Crystal record: PdAgCuIn (P3m1)

The starting structure is that of Ag3In (P-6m2), with 1/3 of the Ag replaced by Cu and 1/3 of the Ag replaced by Pd in one ordered arrangement.

PBE: plane-wave DFT (Quantum ESPRESSO), gave the structure
PET-OMat-S: machine-learned potential, relaxed for itself

Computing times, on virtual CPUs of a shared server
Method | k-points | One run
PBE (Quantum ESPRESSO) | 13×13×4 | 59 s on 6 CPUs
PET-OMat-S | n/a | under 1 s on 1 CPU
One run is the wall time to compute the 4-atom cell from scratch, at fixed geometry with those k-points, plus any analysis of its bands, orbitals and charges, which differs between methods.

The density of states is a broadened average over interpolated bands, and can be 20% or more from the value at the Fermi level itself. The Fermi velocity is from interpolated bands, which at times puts it 10 to 20% too low.

The crystal is trigonal (P3m1). Its primitive cell in fractional coordinates:
a, b, c = 3.026, 3.026, 8.627 Å; α, β, γ = 90°, 90°, 120°
Cu 0.3333 0.6667 0.2514
Pd 0.3333 0.6667 0.7546
Ag 0 0 0.4908
In 0 0 0.0032

At 0 K, PBE in the program VASP finds no imaginary vibration at the zone centre, though PET-OMat-S finds a vibration that is very soft or unstable.

Formation energy (eV/atom): PBE gives −0.006, PET-OMat-S gives −0.003
Volume per atom (Å³): PBE gives 17.11, PET-OMat-S gives 17.25
Bulk modulus (GPa): PET-OMat-S gives 91
Density of states at E_F (states/eV per atom): PBE gives 0.34
Shear modulus (GPa): PET-OMat-S gives 24
Debye temperature from elasticity (K): PET-OMat-S gives 207
Highest phonon at Γ (cm⁻¹): PET-OMat-S gives 201
Mean Fermi velocity (10⁵ m/s): PBE gives 8.3

It has no band gap in PBE.